Relaxed structures: TaNb3O8

Films of TaNb3O8 with (010) faces were cut to different thicknesses. Each has the bulk's composition, and bare surfaces. Indices refer to the conventional cell of the ordered crystal (Cmmm). On the tetragonal axes of the simpler crystal in which Nb and Ta aren't told apart, (010) is of the type {110}. The in-plane lattice was held at the bulk's, and all atoms relaxed.

The (010) surface of TaNb3O8 (Cmmm), 3.5 Å film, relaxed in r2SCAN (VASP):
12
Lattice="5.9196 0 0 0 6.871 0 0 0 15.9567" pbc="T T F"
O 0 0 6.713
O 2.96 0 6.714
Nb 1.479 0 7.978
Nb 4.441 0 7.978
O 1.466 2.108 7.978
O 4.453 2.108 7.978
Ta 0 3.436 7.978
Nb 2.96 3.436 7.978
O 1.466 4.763 7.978
O 4.453 4.763 7.978
O 0 0 9.244
O 2.96 0 9.243

The (010) surface of TaNb3O8 (Cmmm), 3.5 Å film, relaxed in PBEsol (GPAW):
12
Lattice="5.7702 0 0 0 6.9501 0 0 0 15.9567" pbc="T T F"
O 0 0 6.698
O 2.885 0 6.698
Nb 1.442 0 7.978
Nb 4.328 0 7.978
O 1.434 2.102 7.978
O 4.336 2.102 7.978
Ta 0 3.475 7.978
Nb 2.885 3.475 7.978
O 1.434 4.848 7.978
O 4.336 4.848 7.978
O 0 0 9.259
O 2.885 0 9.259

The (010) surface of TaNb3O8 (Cmmm), 7.0 Å film, relaxed in r2SCAN (VASP):
24
Lattice="5.9196 0 0 0 6.871 0 0 0 19.439" pbc="T T F"
O 0 0 6.461
O 2.96 0 6.46
Nb 1.481 0 7.617
Nb 4.439 0 7.617
O 1.436 2.072 7.835
O 4.484 2.072 7.835
O 1.436 4.799 7.835
O 4.484 4.799 7.835
Ta 0 3.436 8.344
Nb 2.96 3.436 8.351
O 0 0 9.194
O 2.96 0 9.173
O 0 3.436 10.245
O 2.96 3.436 10.266
Ta 0 0 11.095
Nb 2.96 0 11.088
O 1.436 1.364 11.604
O 4.484 1.364 11.604
O 1.436 5.507 11.604
O 4.484 5.507 11.604
Nb 1.481 3.436 11.822
Nb 4.439 3.436 11.822
O 0 3.436 12.978
O 2.96 3.436 12.979

The (010) surface of TaNb3O8 (Cmmm), 7.0 Å film, relaxed in PBEsol (GPAW):
24
Lattice="5.7702 0 0 0 6.9501 0 0 0 19.439" pbc="T T F"
O 0 0 6.448
O 2.885 0 6.455
Nb 1.441 0 7.639
Nb 4.329 0 7.639
O 1.418 2.081 7.842
O 4.352 2.081 7.842
O 1.418 4.869 7.842
O 4.352 4.869 7.842
Ta 0 3.475 8.328
Nb 2.885 3.475 8.34
O 0 0 9.213
O 2.885 0 9.205
O 0 3.475 10.226
O 2.885 3.475 10.234
Ta 0 0 11.111
Nb 2.885 0 11.099
O 1.418 1.394 11.597
O 4.352 1.394 11.597
O 1.418 5.556 11.597
O 4.352 5.556 11.597
Nb 1.441 3.475 11.8
Nb 4.329 3.475 11.8
O 0 3.475 12.991
O 2.885 3.475 12.984

The (010) surface of TaNb3O8 (Cmmm), 10.4 Å film, relaxed in r2SCAN (VASP):
36
Lattice="5.9196 0 0 0 6.871 0 0 0 22.9212" pbc="T T F"
O 0 0 6.707
O 2.96 0 6.706
O 1.419 2.07 7.735
O 4.5 2.07 7.735
O 1.419 4.801 7.735
O 4.5 4.801 7.735
Nb 1.48 0 7.875
Nb 4.44 0 7.875
Nb 2.96 3.436 8.005
Ta 0 3.436 8.211
O 0 0 9.397
O 2.96 0 9.388
O 2.96 3.436 9.874
O 0 3.436 10.057
Ta 0 0 11.461
Nb 2.96 0 11.461
O 1.418 1.409 11.461
O 4.502 1.409 11.461
Nb 1.678 3.436 11.461
Nb 4.242 3.436 11.461
O 1.418 5.462 11.461
O 4.502 5.462 11.461
O 0 3.436 12.864
O 2.96 3.436 13.047
O 0 0 13.525
O 2.96 0 13.534
Ta 0 3.436 14.711
Nb 2.96 3.436 14.916
Nb 1.48 0 15.047
Nb 4.44 0 15.047
O 1.419 2.07 15.186
O 4.5 2.07 15.186
O 1.419 4.801 15.186
O 4.5 4.801 15.186
O 0 0 16.214
O 2.96 0 16.215

The (010) surface of TaNb3O8 (Cmmm), 10.4 Å film, relaxed in PBEsol (GPAW):
36
Lattice="5.7702 0 0 0 6.9501 0 0 0 22.9212" pbc="T T F"
O 0 0 6.691
O 2.885 0 6.69
O 1.403 2.068 7.777
O 4.367 2.068 7.777
O 1.403 4.882 7.777
O 4.367 4.882 7.777
Nb 1.442 0 7.883
Nb 4.328 0 7.883
Nb 2.885 3.475 8.035
Ta 0 3.475 8.2
O 0 0 9.395
O 2.885 0 9.383
O 2.885 3.475 9.892
O 0 3.475 10.048
Ta 0 0 11.461
Nb 2.885 0 11.461
O 1.404 1.448 11.461
O 4.366 1.448 11.461
Nb 1.603 3.475 11.461
Nb 4.167 3.475 11.461
O 1.404 5.502 11.461
O 4.366 5.502 11.461
O 0 3.475 12.873
O 2.885 3.475 13.029
O 0 0 13.526
O 2.885 0 13.538
Ta 0 3.475 14.721
Nb 2.885 3.475 14.886
Nb 1.442 0 15.038
Nb 4.328 0 15.038
O 1.403 2.068 15.144
O 4.367 2.068 15.144
O 1.403 4.882 15.144
O 4.367 4.882 15.144
O 0 0 16.231
O 2.885 0 16.231
